Relaxed structures from a DFT study of interstitial Na in CaF2 (Fm-3m)

They can include metastable forms and reference structures, such as a clean host or a free molecule. Learned potentials proposed many of the starting structures, and made any amorphous part.

A periodic cell (Ca20F40Na, charge +1), relaxed in r2SCAN:
61
Lattice="-2.7192 5.4383 8.1575 8.1575 5.4383 2.7192 -8.1575 5.4383 -2.7192" pbc="T T T"
F -6.792 6.785 -1.386
Ca -2.726 2.718 -0.02
Ca -5.443 5.454 -0.004
Ca -2.729 8.156 -0.025
F -4.075 4.082 1.338
F -1.36 4.085 1.325
F 1.366 4.091 1.333
F -4.068 6.791 1.346
F -1.365 6.795 1.332
F 1.344 6.787 1.348
F -4.068 9.522 1.345
F -1.365 9.519 1.332
F 1.344 9.526 1.348
F -6.83 6.831 1.38
Ca 0.009 2.718 2.565
Ca -2.708 5.422 2.702
Ca 2.715 5.423 2.715
Na -8.157 8.157 2.701
Ca -5.31 8.157 2.709
Ca -0.019 8.157 2.684
Ca -2.709 10.892 2.702
F 1.36 6.807 4.049
F 6.797 6.789 4.044
F -9.491 9.483 4.022
F -6.837 9.484 4.034
F 1.361 9.507 4.05
F -1.325 4.041 4.087
F 1.328 4.044 4.099
F -4.074 6.787 4.072
F -1.373 6.806 4.053
F 4.082 6.794 4.058
F -4.073 9.526 4.072
F -1.373 9.508 4.053
F -4.091 12.227 4.05
F -1.325 12.271 4.087
Ca -0.003 5.568 5.419
Ca -2.737 8.156 5.437
Ca 2.735 8.157 5.399
Ca -0.003 10.745 5.418
Ca -5.457 10.865 5.418
Ca -2.854 13.595 5.412
F -1.333 12.269 6.741
F -4.089 6.794 6.779
F -1.365 6.808 6.788
F 1.365 6.809 6.783
F -6.805 9.525 6.79
F -4.088 9.518 6.778
F -1.365 9.505 6.789
F 1.364 9.504 6.783
F 4.067 9.525 6.769
F -6.8 12.228 6.784
F -4.093 12.228 6.778
F 1.321 12.268 6.753
Ca -2.718 5.426 8.121
Ca -2.718 10.886 8.121
Ca 2.7 10.886 8.137
Ca 0.013 8.156 8.165
Ca -0.012 13.595 8.27
F 1.357 9.523 9.503
F 4.064 9.523 9.496
F 1.352 12.227 9.508

A periodic cell (Ca20F40Na, charge -1), relaxed in r2SCAN:
61
Lattice="-2.7192 5.4383 8.1575 8.1575 5.4383 2.7192 -8.1575 5.4383 -2.7192" pbc="T T T"
F -4.082 4.076 -1.358
F -6.786 6.794 -1.368
Ca -2.718 2.715 -0.004
Ca -5.412 5.505 -0.041
Ca -0.027 5.503 0.036
Ca -2.719 8.161 -0.001
Ca -0.03 10.81 0.037
F -4.077 4.073 1.321
F -1.358 4.074 1.354
F 1.37 4.081 1.352
F -6.809 6.847 1.391
F -4.074 6.8 1.36
F -1.394 6.802 1.354
F 1.348 6.794 1.363
F 4.073 6.801 1.361
F -4.076 9.513 1.361
F -1.392 9.511 1.357
F 1.349 9.519 1.361
Ca 0.033 2.717 2.603
Ca -2.756 5.373 2.691
Ca 2.749 5.369 2.677
Na -8.157 8.156 2.716
Ca -5.323 8.158 2.749
Ca -2.759 10.94 2.688
Ca -0.023 8.158 2.905
F 1.476 6.681 3.942
F 1.477 9.633 3.943
F -1.49 6.683 3.959
F 4.078 6.805 4.043
F -9.504 9.466 4.042
F -1.491 9.633 3.961
F -1.324 4.027 4.088
F 1.348 4.027 4.109
F -4.075 6.793 4.087
F 6.8 6.801 4.073
F -6.832 9.466 4.062
F -4.074 9.52 4.088
F -4.085 12.233 4.065
F -1.327 12.287 4.086
Ca -0.001 5.772 5.433
Ca 2.529 8.157 5.414
Ca 0 10.541 5.436
Ca -2.832 13.595 5.403
Ca -2.532 8.156 5.455
Ca -5.398 10.808 5.461
F -4.079 6.803 6.829
F -4.08 9.511 6.831
F 4.074 9.52 6.784
F -6.762 12.24 6.795
F -4.084 12.239 6.792
F -1.349 12.285 6.761
F 1.329 12.286 6.783
F -1.477 6.681 6.926
F 1.491 6.68 6.912
F -1.477 9.631 6.927
F 1.492 9.632 6.913
Ca 0.021 8.158 7.966
Ca 2.758 10.943 8.185
Ca -0.032 13.593 8.266
F 1.395 9.51 9.514
F 4.076 9.512 9.51

A periodic cell (Ca20F40Na, atomic moments summing to 0.4 μB), relaxed in r2SCAN:
61
Lattice="-2.7192 5.4383 8.1575 8.1575 5.4383 2.7192 -8.1575 5.4383 -2.7192" pbc="T T T"
F -6.786 6.795 -1.384
Ca -2.728 2.719 -0.02
Ca -5.425 5.474 -0.034
Ca -0.021 5.483 -0.004
Ca -2.716 8.156 -0.021
Ca -0.021 10.83 -0.005
F -4.079 4.074 1.325
F -1.359 4.078 1.331
F 1.372 4.08 1.334
F -4.075 6.799 1.344
F -1.38 6.801 1.339
F 1.34 6.793 1.345
F -4.075 9.515 1.343
F -1.38 9.512 1.34
F 1.339 9.521 1.345
F -6.822 6.838 1.376
Ca 0.016 2.719 2.58
Ca -2.738 5.393 2.682
Ca 2.731 5.401 2.685
Na -8.157 8.157 2.702
Ca -5.321 8.157 2.726
Ca -2.739 10.92 2.683
Ca -0.022 8.155 2.781
F -1.451 6.734 3.983
F 1.43 6.734 3.972
F 4.079 6.801 4.044
F -9.497 9.477 4.022
F -6.838 9.477 4.038
F -1.45 9.579 3.983
F 1.43 9.58 3.971
F -4.089 12.233 4.044
F -1.325 4.038 4.083
F 1.336 4.037 4.095
F -4.075 6.793 4.075
F 6.798 6.796 4.05
F -4.075 9.52 4.076
F -1.324 12.275 4.083
Ca -0.001 5.683 5.419
Ca -2.639 8.157 5.442
Ca 2.633 8.157 5.392
Ca -0.002 10.63 5.42
Ca -5.426 10.833 5.436
Ca -2.845 13.595 5.399
F -1.34 12.276 6.741
F -4.084 6.803 6.796
F -6.804 9.52 6.785
F -4.084 9.51 6.795
F 4.069 9.519 6.763
F -6.787 12.241 6.782
F -4.09 12.233 6.774
F 1.319 12.275 6.756
F -1.439 6.733 6.868
F 1.446 6.735 6.854
F -1.439 9.58 6.868
F 1.446 9.578 6.854
Ca 0.02 8.158 8.051
Ca 2.731 10.919 8.155
Ca -0.024 13.595 8.262
F 1.371 9.511 9.503
F 4.067 9.519 9.492
F 1.353 12.232 9.504

A periodic cell (Ca20F40Na, charge -1), relaxed in r2SCAN:
61
Lattice="-2.7192 5.4383 8.1575 8.1575 5.4383 2.7192 -8.1575 5.4383 -2.7192" pbc="T T T"
F -6.844 6.834 -1.407
Ca -5.447 5.405 -0.009
Ca -2.735 8.162 -0.042
Ca -2.822 2.773 0.098
Ca -0.015 10.859 0.075
F -1.218 4.117 1.213
F 1.365 4.083 1.279
F -6.832 6.814 1.308
F -1.39 6.787 1.318
F 1.311 6.803 1.284
F -4.094 6.886 1.301
F -4.106 9.519 1.298
F -1.405 9.502 1.344
F 1.308 9.492 1.319
Ca -2.835 5.235 2.444
Ca 2.663 5.421 2.639
Ca -5.445 8.141 2.642
Ca -2.778 10.969 2.642
Ca -0.124 2.726 2.665
Ca -0.063 8.135 2.697
F 3.981 6.671 3.95
F 1.337 4.065 3.995
F 6.807 6.735 3.969
F -4.067 6.791 4.045
F 1.353 6.807 4.006
F -6.826 9.504 3.991
F -4.145 9.524 4.007
F 1.225 9.491 4.028
F -9.574 9.562 4.002
F -1.444 9.554 4.016
F -1.331 4.2 4.143
F -1.385 6.84 4.138
F -4.182 12.133 4.094
F -1.313 12.163 4.061
Ca -2.751 13.48 5.242
Ca 2.869 8.227 5.332
F 5.317 8.269 5.35
Na -2.718 5.483 5.366
Ca 0.14 5.482 5.383
Ca -2.78 8.308 5.38
Ca -5.511 10.87 5.423
Ca 0.016 10.855 5.377
F -6.869 9.513 6.641
F -4.057 6.761 6.68
F -1.415 6.771 6.743
F -4.132 9.538 6.741
F -1.378 9.53 6.741
F -4.091 12.268 6.739
F -1.382 12.256 6.715
F 1.315 12.261 6.744
F 1.327 6.818 6.771
F 1.325 9.516 6.761
F -6.83 12.255 6.752
F 4.019 9.629 6.961
Ca -0.03 8.142 8.112
Ca -2.731 10.912 8.076
Ca 2.554 10.919 8.134
Ca -0.057 13.617 8.097
F 1.34 9.513 9.472
F 4.1 9.554 9.503
F 1.298 12.264 9.462

A periodic cell (Ca39F78Na, charge +1), relaxed in r2SCAN:
118
Lattice="-8.1575 5.4383 8.1575 -8.1575 -8.1575 5.4383 8.1575 5.4383 8.1575" pbc="T T T"
F -1.36 -1.357 1.363
Ca -2.714 -0.005 2.718
F -4.076 -4.078 4.078
F -4.072 -1.371 4.079
F -1.361 -1.356 4.084
F -4.112 1.394 4.116
F -1.349 1.353 4.072
F 1.36 1.363 4.079
Ca -8.159 -8.152 5.442
Ca -2.703 -2.733 5.442
Ca -5.438 -0.141 5.443
Ca 0.019 -0.014 5.438
Na -5.436 2.72 5.44
Ca -2.575 2.719 5.44
Ca 2.721 2.719 5.439
Ca -5.437 -5.421 5.452
F -6.795 -6.797 6.793
F -6.795 -4.071 6.798
F -4.08 -4.07 6.801
F -6.807 -1.369 6.81
F -4.068 -1.367 6.808
F -1.357 -1.36 6.802
F -6.762 1.394 6.767
F -4.114 1.395 6.767
F -1.347 1.351 6.804
F 1.359 1.359 6.796
F -6.763 4.044 6.762
F -4.11 4.046 6.763
F -1.349 4.085 6.809
F 1.36 4.076 6.798
F 4.082 4.075 6.8
Ca -8.138 -5.438 8.144
Ca 2.721 5.417 8.146
Ca -5.438 -2.732 8.181
Ca -8.16 -0.004 8.165
Ca -2.715 -0.002 8.164
Ca 0.019 2.718 8.173
Ca -5.437 2.72 8.301
F -9.504 -4.07 9.511
F -6.8 -4.079 9.522
F -4.074 -4.078 9.52
F -9.515 -1.36 9.518
F -6.793 -1.353 9.518
F -4.081 -1.353 9.519
F -1.36 -1.358 9.514
F -9.511 1.365 9.514
F -6.805 1.355 9.531
F -4.07 1.357 9.528
F -1.362 1.364 9.515
F 1.363 1.351 9.515
F -6.804 4.088 9.525
F -4.071 4.088 9.528
F -1.356 4.081 9.518
F 1.362 4.078 9.525
F 4.079 4.079 9.525
Ca -8.138 -2.705 10.878
Ca -2.736 -2.704 10.878
Ca -10.86 0.015 10.875
Ca -5.437 -0.013 10.895
Ca -0.014 0.015 10.874
Ca -8.172 2.723 10.893
Ca -2.702 2.722 10.892
Ca 2.72 2.702 10.864
Ca -0.003 5.434 10.874
Ca -5.437 5.46 10.89
F -9.519 -1.362 12.231
F -6.797 -1.36 12.247
F -4.078 -1.36 12.244
F -1.355 -1.363 12.233
F -12.23 -1.349 12.241
F -9.517 1.36 12.239
F -6.797 1.36 12.237
F -4.077 1.358 12.239
F -1.357 1.36 12.236
F 1.359 1.36 12.238
F -6.795 4.08 12.231
F -4.077 4.079 12.23
F -1.356 4.082 12.243
F 1.355 4.069 12.232
F -4.075 6.801 12.237
F -1.367 6.791 12.227
F 1.393 6.832 12.274
Ca -10.872 -2.714 13.6
Ca -8.173 -0.002 13.583
Ca -2.702 -0.003 13.582
Ca -5.437 2.732 13.58
Ca -0.014 2.705 13.599
Ca -2.735 5.424 13.597
Ca -0.141 8.158 13.596
F -12.237 -1.358 14.948
F -6.804 -1.368 14.946
F -4.07 -1.369 14.95
F -6.805 1.363 14.946
F -4.069 1.364 14.944
F -9.52 -1.362 14.956
F -1.355 -1.362 14.954
F -9.512 1.355 14.958
F -1.363 1.354 14.961
F -6.794 4.072 14.954
F -4.08 4.071 14.957
F -1.357 4.078 14.958
F -4.073 6.797 14.952
F -1.368 6.79 14.965
F -1.367 9.524 14.964
Ca -5.438 0 16.174
Ca -10.893 0.001 16.301
Ca -8.16 2.722 16.31
Ca -2.714 2.722 16.311
Ca -5.436 5.451 16.294
Ca -2.735 8.158 16.331
F -6.761 1.324 17.706
F -4.111 1.325 17.709
F -9.526 1.369 17.67
F -6.806 4.086 17.666
F -4.068 4.088 17.665
F -4.079 6.792 17.675
Ca -5.437 2.861 19.032
F -6.803 4.09 20.396

A periodic cell (Ca39F78Na, charge -1), relaxed in r2SCAN:
118
Lattice="-8.1575 5.4383 8.1575 -8.1575 -8.1575 5.4383 8.1575 5.4383 8.1575" pbc="T T T"
F -1.348 -1.357 1.373
Ca -2.704 0.008 2.723
F -4.055 1.367 4.049
F -4.06 -4.071 4.09
F -4.057 -1.355 4.076
F -1.347 -1.349 4.074
F -1.351 1.369 4.078
F 1.367 1.364 4.088
Ca -5.415 -5.452 5.441
Ca 2.73 2.729 5.437
Ca -2.701 -2.693 5.458
Ca -5.4 0.019 5.454
Ca -0.019 0.019 5.463
Ca -2.704 2.709 5.491
F -4.064 1.35 6.706
F -6.778 -6.803 6.821
F -6.782 -4.101 6.803
F -4.068 -4.072 6.794
F -6.781 -1.353 6.812
F -4.069 -1.369 6.786
F -1.33 -1.374 6.785
F -6.799 1.351 6.791
F -1.332 1.367 6.787
F 1.391 1.358 6.801
F 4.092 4.043 6.804
F -6.796 4.093 6.793
F -4.059 4.096 6.815
F -1.323 4.106 6.807
F 1.387 4.076 6.792
Ca 0.032 2.731 8.143
Ca -8.157 -5.445 8.16
Ca -5.429 -2.732 8.16
Ca -8.126 0.006 8.186
Ca -5.384 2.659 8.206
Ca -8.102 5.397 8.186
Ca -2.704 5.424 8.183
Ca 2.703 5.418 8.181
Ca -2.756 0.023 8.3
F -1.177 1.388 9.437
F -6.796 -4.088 9.516
F -4.062 -4.125 9.519
F -4.116 -1.512 9.466
F -6.79 -1.37 9.523
F -1.271 -1.445 9.473
F -6.886 1.348 9.533
F -9.538 1.36 9.525
F 1.424 1.357 9.529
F -6.778 4.075 9.547
F -1.338 4.073 9.546
F 1.368 4.072 9.537
F 4.095 4.082 9.524
F -4.059 4.173 9.55
F -9.486 -4.082 9.551
F -9.503 -1.35 9.556
Ca -2.786 2.496 10.669
Ca -5.257 0.047 10.827
Ca -8.109 -2.691 10.899
Ca -2.705 -2.651 10.868
Ca -10.859 0.02 10.907
Ca -0.094 -0.002 10.885
F -2.769 0.085 10.874
Ca -8.138 2.706 10.879
Ca 2.746 2.711 10.874
Ca -5.411 5.422 10.896
Ca -0.007 5.421 10.9
F -9.513 -1.35 12.249
F 1.395 1.356 12.237
F 1.409 4.086 12.234
F -4.068 6.804 12.243
F -1.341 6.831 12.238
F 1.371 6.797 12.243
F -4.137 -1.486 12.304
F -1.256 -1.466 12.296
F -12.216 -1.353 12.25
F -6.806 -1.37 12.273
F -9.507 1.368 12.255
F -6.801 1.356 12.252
F -6.811 4.105 12.266
F -4.024 4.078 12.317
F -1.287 1.469 12.383
F -1.327 4.118 12.366
F -4.096 1.459 12.466
Ca -2.706 -0.143 13.451
Ca -8.139 -0.019 13.593
Ca -5.572 2.736 13.614
Na -2.689 2.747 13.608
Ca 0.164 2.737 13.609
Ca -2.697 5.579 13.603
Ca 0.035 8.175 13.612
F -9.5 -1.365 14.971
F -6.788 -1.368 14.987
F -1.342 -1.355 14.955
F -12.219 -1.324 14.968
F -4.062 -1.349 14.953
F -6.788 1.343 14.972
F -9.497 1.351 14.954
F -4.026 1.412 15.013
F -1.383 1.401 14.969
F -1.382 4.043 14.979
F -6.788 4.098 14.991
F -4.028 4.054 14.955
F -4.071 6.795 14.974
F -1.34 6.8 14.974
F -1.35 9.495 14.963
Ca -10.86 0.021 16.307
Ca -5.408 -0.003 16.323
Ca -8.145 2.708 16.323
Ca -5.431 5.441 16.347
Ca -2.701 8.174 16.325
Ca -2.705 2.706 16.48
F -9.501 1.344 17.684
F -6.769 1.36 17.671
F -4.07 1.355 17.728
F -6.773 4.08 17.703
F -4.066 4.088 17.706
F -4.055 6.799 17.684
Ca -5.443 2.72 19.075
F -6.774 4.095 20.414

A periodic cell (Ca20F40Na, charge +1), relaxed in HSE06:
61
Lattice="-2.7192 5.4383 8.1575 8.1575 5.4383 2.7192 -8.1575 5.4383 -2.7192" pbc="T T T"
F -6.792 6.789 -1.385
Ca -2.721 2.718 -0.019
Ca -5.439 5.451 -0.005
Ca -2.723 8.157 -0.019
F -4.076 4.081 1.338
F -1.358 4.083 1.329
F 1.365 4.086 1.334
F -4.07 6.792 1.345
F -1.365 6.794 1.335
F 1.347 6.789 1.347
F -4.07 9.522 1.345
F -1.365 9.519 1.335
F 1.347 9.525 1.347
F -6.831 6.831 1.379
Ca 0.005 2.718 2.552
Ca -2.708 5.424 2.698
Ca 2.718 5.423 2.714
Na -8.16 8.157 2.699
Ca -5.293 8.157 2.707
Ca -0.024 8.157 2.678
Ca -2.708 10.889 2.698
F 1.359 6.807 4.049
F 6.8 6.792 4.049
F -9.49 9.482 4.021
F -6.839 9.482 4.029
F 1.359 9.506 4.049
F -1.325 4.044 4.089
F 1.326 4.045 4.098
F -4.075 6.789 4.068
F -1.374 6.808 4.057
F 4.082 6.793 4.057
F -4.075 9.524 4.068
F -1.373 9.505 4.057
F -4.089 12.226 4.05
F -1.325 12.269 4.089
Ca -0.003 5.588 5.419
Ca -2.745 8.157 5.441
Ca 2.738 8.157 5.398
Ca -0.004 10.726 5.419
Ca -5.456 10.863 5.421
Ca -2.871 13.595 5.41
F -1.333 12.27 6.74
F 1.319 12.27 6.749
F -4.088 6.794 6.78
F -1.365 6.807 6.789
F 1.367 6.807 6.781
F -6.806 9.521 6.79
F -4.088 9.52 6.78
F -1.365 9.506 6.789
F 1.367 9.506 6.781
F 4.068 9.525 6.769
F -6.799 12.232 6.785
F -4.093 12.23 6.774
Ca -2.725 10.889 8.124
Ca 2.701 10.889 8.14
Ca 0.018 8.157 8.16
Ca -0.011 13.595 8.286
F 1.358 9.52 9.504
F 4.065 9.521 9.493
F 1.351 12.231 9.51
Ca 5.433 10.863 10.843

A periodic cell (Ca20F40Na, net moment 1 μB), relaxed in HSE06:
61
Lattice="-2.7192 5.4383 8.1575 8.1575 5.4383 2.7192 -8.1575 5.4383 -2.7192" pbc="T T T"
F -6.786 6.794 -1.378
Ca -2.723 2.719 -0.019
Ca -5.426 5.478 -0.032
Ca -0.019 5.479 -0.006
Ca -2.722 8.157 -0.02
Ca -0.019 10.834 -0.006
F -4.072 4.076 1.325
F -1.356 4.079 1.333
F 1.371 4.082 1.341
F -4.074 6.796 1.347
F -1.379 6.799 1.33
F 1.341 6.793 1.339
F -4.074 9.517 1.347
F -1.379 9.514 1.33
F 1.341 9.521 1.339
F -6.822 6.842 1.379
Ca 0.02 2.719 2.564
Ca -2.735 5.396 2.684
Ca 2.731 5.397 2.687
Na -8.16 8.157 2.7
Ca -5.305 8.157 2.724
Ca -2.735 10.917 2.684
Ca -0.028 8.157 2.781
F -1.452 6.731 3.984
F 1.431 6.731 3.971
F 4.086 6.799 4.044
F -9.498 9.472 4.021
F -6.84 9.471 4.038
F -1.452 9.582 3.984
F 1.432 9.582 3.971
F -4.081 12.232 4.045
F -1.324 4.033 4.081
F 1.335 4.033 4.098
F -4.083 6.793 4.074
F 6.802 6.796 4.052
F -4.083 9.52 4.074
F -1.324 12.28 4.081
Ca -0.003 5.702 5.418
Ca -2.641 8.157 5.444
Ca 2.635 8.157 5.394
Ca -0.003 10.611 5.419
Ca -5.428 10.834 5.435
Ca -2.858 13.595 5.395
F -1.341 12.28 6.74
F -4.092 6.799 6.795
F -6.808 9.517 6.786
F -4.092 9.514 6.795
F 4.077 9.52 6.764
F -6.786 12.238 6.789
F -4.09 12.235 6.771
F 1.317 12.28 6.757
F -1.439 6.731 6.868
F 1.446 6.731 6.854
F -1.438 9.582 6.868
F 1.446 9.582 6.854
Ca 0.022 8.157 8.056
Ca 2.729 10.917 8.154
Ca -0.028 13.595 8.275
F 1.372 9.514 9.508
F 4.068 9.517 9.491
F 1.35 12.235 9.505

A periodic cell (Ca20F40Na, charge -1), relaxed in HSE06:
61
Lattice="-2.7192 5.4383 8.1575 8.1575 5.4383 2.7192 -8.1575 5.4383 -2.7192" pbc="T T T"
F -6.846 6.831 -1.414
Ca -5.443 5.402 -0.009
Ca -2.733 8.163 -0.036
Ca -2.822 2.767 0.093
Ca -0.015 10.854 0.086
F -1.212 4.118 1.212
F 1.38 4.087 1.278
F -6.828 6.815 1.308
F -1.386 6.791 1.322
F 1.313 6.802 1.284
F -4.088 6.894 1.303
F -4.105 9.521 1.299
F -1.403 9.501 1.349
F 1.302 9.493 1.318
Ca -2.832 5.23 2.437
Ca 2.668 5.422 2.639
Ca -5.439 8.138 2.639
Ca -2.783 10.974 2.639
Ca -0.123 2.729 2.662
Ca -0.065 8.135 2.703
F 3.978 6.667 3.947
F 1.344 4.07 3.994
F 6.814 6.728 3.967
F 1.345 6.796 4.007
F -6.826 9.507 3.978
F -4.146 9.519 4.008
F 1.206 9.493 4.027
F -9.573 9.565 4.009
F -1.455 9.553 4.02
F -4.07 6.796 4.053
F -1.383 6.843 4.14
F -4.187 12.128 4.1
F -1.311 12.161 4.064
F -1.322 4.2 4.152
Ca -2.753 13.465 5.235
Ca 2.872 8.231 5.326
Na -2.718 5.481 5.37
Ca 0.15 5.48 5.383
Ca -2.782 8.321 5.373
F 5.324 8.265 5.358
Ca -5.516 10.868 5.424
Ca 0.018 10.856 5.374
F -6.872 9.512 6.622
F -4.056 6.763 6.673
F -1.417 6.774 6.744
F -4.123 9.546 6.73
F -1.385 9.533 6.737
F -6.827 12.26 6.748
F -4.091 12.267 6.742
F -1.383 12.255 6.717
F 1.316 12.258 6.746
F 1.317 6.81 6.772
F 1.316 9.52 6.766
F 4.013 9.63 6.975
Ca -0.032 8.142 8.112
Ca -2.73 10.916 8.083
Ca 2.545 10.917 8.131
Ca -0.058 13.619 8.095
F 1.296 12.254 9.45
F 1.344 9.516 9.47
F 4.1 9.561 9.514

A periodic cell (Ca20F40Na, net moment 1 μB), relaxed in HSE06:
61
Lattice="-2.7192 5.4383 8.1575 8.1575 5.4383 2.7192 -8.1575 5.4383 -2.7192" pbc="T T T"
F -6.706 6.705 -1.31
Ca -2.624 2.719 -0.013
Ca -5.404 5.42 0.01
Ca -2.705 8.157 -0.029
F -4.063 6.797 1.35
F -1.369 6.805 1.333
F 1.338 6.799 1.343
F -4.063 9.518 1.35
F -1.369 9.51 1.333
F 1.338 9.516 1.343
F -4.082 4.077 1.36
F -1.442 4.17 1.411
F 1.451 4.171 1.41
F -6.806 6.824 1.386
Ca 0.006 2.72 2.397
Na -8.157 8.158 2.635
Ca -2.725 5.456 2.737
Ca 2.753 5.456 2.729
Ca -5.295 8.158 2.71
Ca -0.035 8.157 2.659
Ca -2.725 10.859 2.738
F 1.363 6.817 4.039
F -9.48 9.475 4.019
F -6.837 9.482 4.026
F 1.364 9.498 4.039
F -1.333 4.054 4.099
F 1.351 4.053 4.106
F 6.715 6.707 4.131
F -4.088 6.795 4.075
F -1.373 6.817 4.056
F 4.075 6.8 4.079
F -4.087 9.52 4.075
F -1.373 9.498 4.056
F -4.095 12.233 4.065
F -1.333 12.261 4.099
Ca 0.016 5.564 5.381
Ca 2.737 8.158 5.403
Ca 0.016 10.751 5.381
Ca -5.487 10.89 5.411
Ca -2.854 13.596 5.434
Ca -2.748 8.158 5.554
F -4.165 6.723 6.717
F -1.306 6.737 6.727
F -4.165 9.592 6.717
F -1.306 9.578 6.726
F -1.323 12.278 6.737
F 1.32 12.271 6.745
F 1.361 6.812 6.764
F -6.815 9.516 6.789
F 1.361 9.503 6.764
F 4.062 9.521 6.784
F -6.785 12.239 6.782
F -4.082 12.236 6.779
Ca -2.728 5.518 8.132
Ca -2.728 10.797 8.132
Ca 2.67 10.863 8.13
Ca -0.084 8.157 8.157
Ca -0.029 13.596 8.275
F 1.373 9.514 9.501
F 4.076 9.518 9.499
F 1.342 12.237 9.509

A periodic cell (Ca20F40Na, charge +1), relaxed in DD-RSH-CAM:
61
Lattice="-2.7192 5.4383 8.1575 8.1575 5.4383 2.7192 -8.1575 5.4383 -2.7192" pbc="T T T"
F -6.794 6.791 -1.383
Ca -2.721 2.718 -0.018
Ca -5.44 5.452 -0.005
Ca -2.723 8.157 -0.02
F -4.076 4.082 1.338
F -1.356 4.082 1.331
F 1.363 4.084 1.336
F -4.072 6.793 1.347
F -1.365 6.794 1.335
F 1.349 6.791 1.345
F -4.072 9.52 1.347
F -1.365 9.519 1.335
F 1.349 9.522 1.345
F -6.839 6.838 1.386
Ca 0.005 2.718 2.556
Ca -2.708 5.423 2.699
Ca 2.718 5.422 2.714
Na -8.16 8.157 2.699
Ca -5.297 8.157 2.706
Ca -0.024 8.157 2.678
Ca -2.708 10.89 2.699
F -9.483 9.474 4.014
F -6.846 9.475 4.022
F -1.318 4.037 4.096
F 1.319 4.037 4.105
F -4.077 6.792 4.066
F -1.371 6.806 4.059
F 1.358 6.806 4.051
F 4.081 6.793 4.057
F 6.802 6.793 4.051
F -4.077 9.522 4.066
F -1.371 9.507 4.059
F 1.358 9.508 4.051
F -4.087 12.229 4.052
F -1.318 12.277 4.096
Ca -0.004 5.583 5.419
Ca -2.745 8.157 5.441
Ca 2.739 8.157 5.398
Ca -0.004 10.73 5.419
Ca -5.456 10.862 5.42
Ca -2.867 13.595 5.41
F -1.325 12.277 6.733
F 1.312 12.277 6.741
F -4.088 6.793 6.78
F -1.363 6.806 6.787
F 1.364 6.806 6.779
F -6.808 9.519 6.788
F -4.088 9.52 6.78
F -1.363 9.508 6.787
F 1.364 9.508 6.779
F 4.07 9.523 6.771
F -6.799 12.232 6.784
F -4.091 12.232 6.772
Ca -2.724 10.889 8.124
Ca 2.701 10.89 8.14
Ca 0.018 8.157 8.161
Ca -0.011 13.595 8.282
F 1.358 9.52 9.503
F 4.067 9.519 9.491
F 1.349 12.233 9.508
Ca 5.434 10.863 10.843

A periodic cell (Ca20F40Na, net moment 1 μB), relaxed in DD-RSH-CAM:
61
Lattice="-2.7192 5.4383 8.1575 8.1575 5.4383 2.7192 -8.1575 5.4383 -2.7192" pbc="T T T"
F -6.789 6.794 -1.372
Ca -2.723 2.719 -0.019
Ca -5.426 5.478 -0.031
Ca -0.019 5.48 -0.007
Ca -2.722 8.157 -0.02
Ca -0.019 10.834 -0.007
F -4.068 4.078 1.324
F -1.355 4.077 1.335
F 1.368 4.081 1.347
F -4.076 6.798 1.348
F -1.38 6.797 1.326
F 1.344 6.793 1.334
F -4.076 9.515 1.348
F -1.379 9.516 1.326
F 1.344 9.52 1.334
F -6.829 6.852 1.385
Ca 0.019 2.719 2.568
Ca -2.734 5.396 2.684
Ca 2.731 5.397 2.688
Na -8.16 8.157 2.7
Ca -5.309 8.157 2.723
Ca -2.735 10.918 2.684
Ca -0.028 8.157 2.776
F -1.454 6.724 3.98
F 1.435 6.724 3.968
F 4.09 6.797 4.043
F -9.492 9.461 4.015
F -6.846 9.461 4.031
F -1.454 9.589 3.981
F 1.435 9.59 3.968
F -4.075 12.232 4.047
F -1.318 4.023 4.087
F 1.329 4.023 4.104
F -4.088 6.794 4.071
F 6.803 6.798 4.054
F -4.088 9.52 4.071
F -1.318 12.29 4.088
Ca -0.003 5.7 5.418
Ca -2.646 8.157 5.444
Ca 2.64 8.156 5.394
Ca -0.003 10.613 5.419
Ca -5.429 10.834 5.434
Ca -2.854 13.595 5.397
F -1.335 12.29 6.734
F -4.096 6.797 6.795
F -6.809 9.515 6.784
F -4.096 9.516 6.795
F 4.082 9.52 6.766
F -6.785 12.236 6.793
F -4.088 12.236 6.77
F 1.311 12.291 6.75
F -1.442 6.724 6.87
F 1.448 6.723 6.857
F -1.442 9.59 6.87
F 1.448 9.59 6.857
Ca 0.022 8.157 8.061
Ca 2.729 10.918 8.153
Ca -0.027 13.595 8.271
F 1.372 9.516 9.512
F 4.07 9.515 9.489
F 1.348 12.237 9.503

A periodic cell (Ca20F40Na, charge -1), relaxed in DD-RSH-CAM:
61
Lattice="-2.7192 5.4383 8.1575 8.1575 5.4383 2.7192 -8.1575 5.4383 -2.7192" pbc="T T T"
F -6.846 6.828 -1.413
Ca -5.453 5.414 -0.019
Ca -2.735 8.165 -0.038
Ca -2.814 2.758 0.097
Ca -0.017 10.852 0.085
F -1.208 4.113 1.223
F 1.384 4.089 1.275
F -6.83 6.818 1.303
F -1.381 6.787 1.323
F 1.315 6.801 1.279
F -4.082 6.923 1.307
F -4.106 9.532 1.299
F -1.402 9.498 1.349
F 1.302 9.498 1.313
Ca -2.821 5.232 2.443
Ca 2.671 5.426 2.642
Ca -5.441 8.141 2.636
Ca -2.778 10.973 2.643
Ca -0.133 2.724 2.666
Ca -0.062 8.137 2.702
F 1.336 4.071 3.984
F 3.99 6.667 3.954
F 6.809 6.728 3.968
F 1.345 6.794 4.007
F -6.828 9.505 3.96
F -4.152 9.515 4.011
F -1.47 9.549 4.021
F 1.17 9.495 4.025
F -9.58 9.572 4.007
F -4.064 6.791 4.065
F -1.39 6.835 4.142
F -4.186 12.128 4.098
F -1.308 12.158 4.07
F -1.335 4.212 4.157
Ca -2.75 13.466 5.227
Ca 2.88 8.217 5.332
Na -2.72 5.483 5.38
Ca 0.144 5.478 5.378
Ca -2.784 8.316 5.373
F 5.341 8.256 5.385
Ca -5.513 10.869 5.421
Ca 0.018 10.855 5.374
F -6.878 9.521 6.58
F -4.05 6.756 6.673
F -1.422 6.767 6.74
F -4.122 9.541 6.732
F -1.384 9.532 6.737
F -6.832 12.263 6.744
F -4.088 12.27 6.74
F -1.386 12.254 6.718
F 1.315 12.255 6.747
F 1.316 6.807 6.77
F 1.32 9.517 6.768
F 4.035 9.632 6.992
Ca -0.032 8.144 8.111
Ca -2.734 10.912 8.084
Ca 2.552 10.913 8.125
Ca -0.057 13.618 8.094
F 1.346 9.52 9.47
F 4.102 9.57 9.522
F 1.306 12.252 9.453
